Computed properties of Ca2ScRuO6 (Fm-3m)

Ca2ScRuO6 was derived from Ba2LaRuO6 (R-3) by replacing La by Sc, then replacing Ba by Ca.

Our DFT code relaxed the cell in HSE06, with our DFT code's soft PAW datasets, plane waves to 420 eV, Gaussian smearing of 0.1 eV, and energies, forces and stresses corrected to twice the k-points along each axis by r2SCAN's change. A copy was also relaxed with r2SCAN (our DFT code).

Computing times, on virtual CPUs of a shared AMD EPYC server
Method | k-points | One run
HSE06 (our DFT code) | 4×4×4 | 46 s on 2 CPUs
r2SCAN (our DFT code) | 7×7×7 | 39 s on 1 CPU
r2SCAN (our DFT code, second run) | 7×7×7 | 25 s on 1 CPU
r2SCAN+SOC (VASP) | 7×7×7 | not given
rMS-RPBEl (VASP) | 7×7×7 | not given
HSEsol (our DFT code) | 3×3×3 | 40 s on 1 CPU
PBEsol+DMFT (w2dynamics) | 12×12×12 | not given
One run is the wall time to compute the 10-atom cell from scratch, at fixed geometry with those k-points, plus any analysis of its bands, orbitals and charges, which differs between methods. Semilocal runs correct the energies, forces and stresses of HSE06 (our DFT code) and HSEsol (our DFT code) for a coarse k-mesh, and a single run's time leaves them out. DMFT's k-points and times are for primitive cells, which can have fewer atoms, and one run covers its bands and all the iterations of its loop.

A machine-learned potential finds that this structure, once disturbed, distorts and gains at least 87 meV per atom. Bulk Ca2ScRuO6 was computed with parallel spins. At its relaxed geometry under PBEsol, the lower of two antiparallel starts ends about 155 meV per magnetic atom lower, so the moment, gap and stability given are not the ground state's. That test may not hold for HSE06, which finds much larger moments.

The crystal is cubic (Fm-3m). Its primitive cell in JSON:
{"lattice_angstrom": [[2.7827, 1.6066, 4.5442], [-2.7827, 1.6066, 4.5442], [0.0, -3.2132, 4.5442]], "species": ["O", "O", "O", "O", "O", "O", "Ru", "Ca", "Ca", "Sc"], "fractional": [[0.2578, 0.7422, 0.7422], [0.7422, 0.2578, 0.2578], [0.7422, 0.2578, 0.7422], [0.2578, 0.7422, 0.2578], [0.7422, 0.7422, 0.2578], [0.2578, 0.2578, 0.7422], [0.5, 0.5, 0.5], [0.25, 0.25, 0.25], [0.75, 0.75, 0.75], [0.0, 0.0, 0.0]]}

Method | Band gap (eV) | Formation energy (eV/atom) | Spin moment per atom (μB) | Volume per atom (Å³)
HSE06 | 1.80 | −2.485 | 0.30 | 12.19
r2SCAN | 0.56 | −2.651 | 0.30 | 12.28

LDA in the program VASP disagrees on the spin moment per atom, giving 0.11 μB. PBEsol in our DFT code disagrees on the band gap, giving 0.00 eV. Local-orbital PBEsol in the program CP2K has no result, as it failed a test of convergence. Dynamical mean-field theory (PBEsol+DMFT in w2dynamics; U = 4.8 eV and J = 0.62 eV on Ru d; a static U of 8 eV on O p) describes the paramagnet at 600 K. Such results depend on U and J, and a gap is typically 0.6 eV off. The paramagnet is an insulator, whose states are 48% Ru d just below the gap and 72% just above. It has a gap of about 0.7 eV and unscreened d moments of up to 2.3 μB.

At 0 K, HSE06 finds it unstable in this magnetic order.